Relaxed structures: MgPtPd2

In MgPtPd2, every Mg atom was replaced by Zn, Ag or In. Each began in the structure of MgPtPd2, and the atoms and the lattice relaxed within its symmetry.

MgPtPd2 (P4/mmm), relaxed in SOGGA11 (VASP):
{"group": "P4/mmm", "cell": {"a": 3.975, "c": 3.911}, "sites": [["Mg", "1a", 0, 0, 0], ["Pd", "2e", 0, 0.5, 0.5], ["Pt", "1c", 0.5, 0.5, 0]]}

MgPtPd2 (P4/mmm), relaxed in optB88-vdW (CP2K):
{"group": "P4/mmm", "cell": {"a": 4.001, "c": 3.929}, "sites": [["Mg", "1a", 0, 0, 0], ["Pd", "2e", 0, 0.5, 0.5], ["Pt", "1c", 0.5, 0.5, 0]]}

ZnPtPd2 (P4/mmm), relaxed in PBEsol (our DFT code):
{"group": "P4/mmm", "cell": {"a": 3.841, "c": 3.881}, "sites": [["Pd", "2e", 0, 0.5, 0.5], ["Pt", "1c", 0.5, 0.5, 0], ["Zn", "1a", 0, 0, 0]]}

ZnPtPd2 (P4/mmm), relaxed in LDA (Quantum ESPRESSO):
{"group": "P4/mmm", "cell": {"a": 3.808, "c": 3.852}, "sites": [["Pd", "2e", 0, 0.5, 0.5], ["Pt", "1c", 0.5, 0.5, 0], ["Zn", "1a", 0, 0, 0]]}

ZnPtPd2 (P4/mmm), relaxed in optB88-vdW (CP2K):
{"group": "P4/mmm", "cell": {"a": 3.932, "c": 3.92}, "sites": [["Pd", "2e", 0, 0.5, 0.5], ["Pt", "1c", 0.5, 0.5, 0], ["Zn", "1a", 0, 0, 0]]}

AgPtPd2 (P4/mmm), relaxed in PBEsol (our DFT code):
{"group": "P4/mmm", "cell": {"a": 3.972, "c": 3.826}, "sites": [["Ag", "1a", 0, 0, 0], ["Pd", "2e", 0, 0.5, 0.5], ["Pt", "1c", 0.5, 0.5, 0]]}

AgPtPd2 (P4/mmm), relaxed in LDA (Quantum ESPRESSO):
{"group": "P4/mmm", "cell": {"a": 3.934, "c": 3.803}, "sites": [["Ag", "1a", 0, 0, 0], ["Pd", "2e", 0, 0.5, 0.5], ["Pt", "1c", 0.5, 0.5, 0]]}

AgPtPd2 (P4/mmm), relaxed in optB88-vdW (CP2K):
{"group": "P4/mmm", "cell": {"a": 4.068, "c": 3.88}, "sites": [["Ag", "1a", 0, 0, 0], ["Pd", "2e", 0, 0.5, 0.5], ["Pt", "1c", 0.5, 0.5, 0]]}

InPtPd2 (P4/mmm), relaxed in SOGGA11 (VASP):
{"group": "P4/mmm", "cell": {"a": 4.064, "c": 3.98}, "sites": [["In", "1a", 0, 0, 0], ["Pd", "2e", 0, 0.5, 0.5], ["Pt", "1c", 0.5, 0.5, 0]]}

AgPtPd2 (P4/mmm), held on the lattice of MgPtPd2, relaxed in r2SCAN (our DFT code):
{"group": "P4/mmm", "cell": {"a": 3.952, "c": 3.889}, "sites": [["Ag", "1a", 0, 0, 0], ["Pd", "2e", 0, 0.5, 0.5], ["Pt", "1c", 0.5, 0.5, 0]]}

AgPtPd2 (P4/mmm), held on the lattice of MgPtPd2, relaxed in PBEsol (our DFT code):
{"group": "P4/mmm", "cell": {"a": 3.927, "c": 3.869}, "sites": [["Ag", "1a", 0, 0, 0], ["Pd", "2e", 0, 0.5, 0.5], ["Pt", "1c", 0.5, 0.5, 0]]}

AgPtPd2 (P4/mmm), held on the lattice of MgPtPd2, relaxed in LDA (Quantum ESPRESSO):
{"group": "P4/mmm", "cell": {"a": 3.888, "c": 3.84}, "sites": [["Ag", "1a", 0, 0, 0], ["Pd", "2e", 0, 0.5, 0.5], ["Pt", "1c", 0.5, 0.5, 0]]}

AgPtPd2 (P4/mmm), held on the lattice of MgPtPd2, relaxed in optB88-vdW (CP2K):
{"group": "P4/mmm", "cell": {"a": 4.001, "c": 3.929}, "sites": [["Ag", "1a", 0, 0, 0], ["Pd", "2e", 0, 0.5, 0.5], ["Pt", "1c", 0.5, 0.5, 0]]}
